Co6AsP (C2)

The starting structure is that of Ni3P (I-4), with Ni replaced by Co and half of the P replaced by As in one ordered arrangement.

Structure relaxed by PBEsol in a DFT program. Relaxed separately: the machine-learned potential PET-OMat-S.

Computing times, on virtual CPUs of a shared Intel Xeon (Granite Rapids) server
Method | k-points | One run
PBEsol | 8×8×8 | 5.4 min on 16 CPUs
PET-OMat-S | n/a | under 1 s on 1 CPU
One run is the wall time to compute the 16-atom cell from scratch, at fixed geometry with those k-points, plus any analysis of its bands, orbitals and charges, which differs between methods.

The density of states is a broadened average over interpolated bands, and can be 20% or more from the value at the Fermi level itself. The formation energy's elemental references include orthorhombic P. The spins were started parallel, and another order may lie lower. The k-mesh alone can make changes of about 3% in the density of states, so its trend here is hardly resolved.

{"space_group": "C2 (No. 5)", "abc_angstrom": [12.445, 4.38, 8.774], "angles": [90, 133.37, 90], "sites": [["P", "4c", 0.0462, 0.5163, 0.3396], ["Co", "4c", 0.0351, 0.0203, 0.3921], ["Co", "4c", 0.1315, 0.4646, 0.6623], ["Co", "4c", 0.2208, 0.2435, 0.4008], ["Co", "4c", 0.3391, 0.2604, 0.0535], ["Co", "4c", 0.1002, 0.7829, 0.1866], ["Co", "4c", 0.4323, 0.7383, 0.0468], ["As", "4c", 0.2857, 0.4737, 0.2398]]}

Property | PBEsol | PET-OMat-S
Formation energy (eV/atom) | −0.234 | −0.183
Spin moment per atom (μB) | 0.71 | n/a
Volume per atom (Å³) | 10.87 | 11.31
Bulk modulus (GPa) | n/a | 184
Density of states within 0.4 eV of E_F (states/eV per atom) | 1.12 | n/a

It has no band gap in PBEsol, and the states at the Fermi level are mainly Co d.

At 0 K, PET-OMat-S finds no imaginary vibration in a supercell of 32 atoms.